Relaxed structures: TiFe4In

In TiFe4In, one Ti atom in 4 was replaced by Sc, Ta or W. All runs used one cell of 24 atoms, in which the atoms and the lattice relaxed.

Sc substituting for Ti in TiFe4In (F-43m), 1 in 4, spin-polarized, relaxed in r2SCAN (VASP) (doubtful):
{"group": "P-43m", "cell": {"a": 6.957}, "sites": [["Fe", "4e", 0.3761, 0.3761, 0.3761], ["Fe", "12i", 0.1277, 0.1277, 0.3766], ["In", "4e", 0.2505, 0.2505, 0.7495], ["Sc", "1a", 0, 0, 0], ["Ti", "3c", 0, 0.5, 0.5]]}

Sc substituting for Ti in TiFe4In (F-43m), 1 in 4, spin-polarized, relaxed in PBEsol (GPAW) (doubtful):
{"group": "P-43m", "cell": {"a": 6.788}, "sites": [["Fe", "4e", 0.3759, 0.3759, 0.3759], ["Fe", "12i", 0.1265, 0.1265, 0.3781], ["In", "4e", 0.2504, 0.2504, 0.7496], ["Sc", "1a", 0, 0, 0], ["Ti", "3c", 0, 0.5, 0.5]]}

Ta substituting for Ti in TiFe4In (F-43m), 1 in 4, spin-polarized, relaxed in r2SCAN (VASP) (doubtful):
{"group": "P-43m", "cell": {"a": 6.913}, "sites": [["Fe", "4e", 0.3744, 0.3744, 0.3744], ["Fe", "12i", 0.1247, 0.1247, 0.3737], ["In", "4e", 0.252, 0.252, 0.748], ["Ta", "1a", 0, 0, 0], ["Ti", "3c", 0, 0.5, 0.5]]}

Ta substituting for Ti in TiFe4In (F-43m), 1 in 4, spin-polarized, relaxed in PBEsol (GPAW) (doubtful):
{"group": "P-43m", "cell": {"a": 6.774}, "sites": [["Fe", "4e", 0.3746, 0.3746, 0.3746], ["Fe", "12i", 0.1245, 0.1245, 0.3741], ["In", "4e", 0.2526, 0.2526, 0.7474], ["Ta", "1a", 0, 0, 0], ["Ti", "3c", 0, 0.5, 0.5]]}

W substituting for Ti in TiFe4In (F-43m), 1 in 4, spin-polarized, relaxed in r2SCAN (VASP) (doubtful):
{"group": "P-43m", "cell": {"a": 6.901}, "sites": [["Fe", "4e", 0.3743, 0.3743, 0.3743], ["Fe", "12i", 0.1243, 0.1243, 0.3728], ["In", "4e", 0.2511, 0.2511, 0.7489], ["Ti", "3c", 0, 0.5, 0.5], ["W", "1a", 0, 0, 0]]}

W substituting for Ti in TiFe4In (F-43m), 1 in 4, spin-polarized, relaxed in PBEsol (GPAW) (doubtful):
{"group": "P-43m", "cell": {"a": 6.761}, "sites": [["Fe", "4e", 0.3743, 0.3743, 0.3743], ["Fe", "12i", 0.1239, 0.1239, 0.3725], ["In", "4e", 0.2521, 0.2521, 0.7479], ["Ti", "3c", 0, 0.5, 0.5], ["W", "1a", 0, 0, 0]]}
